Al7As5Sb2 (I-4m2)

The starting structure is that of AlAs (F-43m), with 2/7 of the As replaced by Sb in one ordered arrangement.

Method
The geometry is from r2SCAN (our DFT code, 500 eV cutoff) under symmetry constraints. Single-point runs followed with the hybrid HSE06 (our DFT code).

Computing times, on virtual CPUs of a shared AMD EPYC server
Method | k-points | One run
r2SCAN (our DFT code) | 6×6×6 | 95 s on 1 CPU
CAM-B3LYP (VASP) | 3×3×3 | not given
HSE06 (our DFT code) | 3×3×3 | 71 s on 2 CPUs
One run is the wall time to compute the 14-atom cell from scratch, at fixed geometry with those k-points, plus any analysis of its bands, orbitals and charges, which differs between methods.

Spin-orbit coupling is left out of the properties listed below, though the crystal holds Sb. For the thermal conductivity, force constants were fitted to randomly displaced supercells, with k-meshes of their own, for the phonons' Boltzmann equation with three-phonon, four-phonon and isotope scattering. The crystal is perfect, ordered and at its 0 K volume, and conduction and scattering by electrons are left out. With r2SCAN or PBEsol, half of about 90 measured crystals came within a fifth and nine in ten within a factor of 2, not counting the softest and most anharmonic, for which no value is given. A random alloy can conduct several times less than an ordered one, and tens of times less if its masses differ widely. A learned potential lacks long-range dipole forces, and is typically 10 to 25% from DFT. A review of the runs doubts the band gap from CAM-B3LYP (VASP), as the k-mesh, or the interpolation on it, may be too coarse.

Properties
Property | r2SCAN | HSE06
Band gap (eV) | 1.36 | 1.68
Formation energy (eV/atom) | −0.499 | n/a
Volume per atom (Å³) | 24.65 | n/a
Mean lattice thermal conductivity at 300 K (W/(m K)) | 39.7 | n/a

In r2SCAN the valence edge is mainly Sb p and As p. CAM-B3LYP typically makes a semiconductor's gap 2.5 eV too wide. The hybrid CAM-B3LYP in the program VASP disagrees on the band gap, giving 6.41 eV. AM05 in the program VASP disagrees on the formation energy, giving −0.282 eV/atom.

Stability
At 0 K, r2SCAN finds no imaginary vibration at the zone centre.

Structure
The crystal is tetragonal (I-4m2). Its primitive cell in POSCAR format:
Al7As5Sb2
1.0
0 -4.1186 0
-4.1186 0 0
2.0593 -2.0593 -20.3462
Al As Sb
7 5 2
Direct
0.932 0.068 0.1359
0.3638 0.6362 0.2723
0.7842 0.2158 0.4316
0.2158 0.7842 0.5684
0.6362 0.3638 0.7277
0.068 0.932 0.8641
0.5 0.5 0
0.398 0.102 0.204
0.25 0.25 0.5
0.102 0.398 0.796
0.534 0.966 0.932
0.966 0.534 0.068
0.824 0.676 0.3519
0.676 0.824 0.6481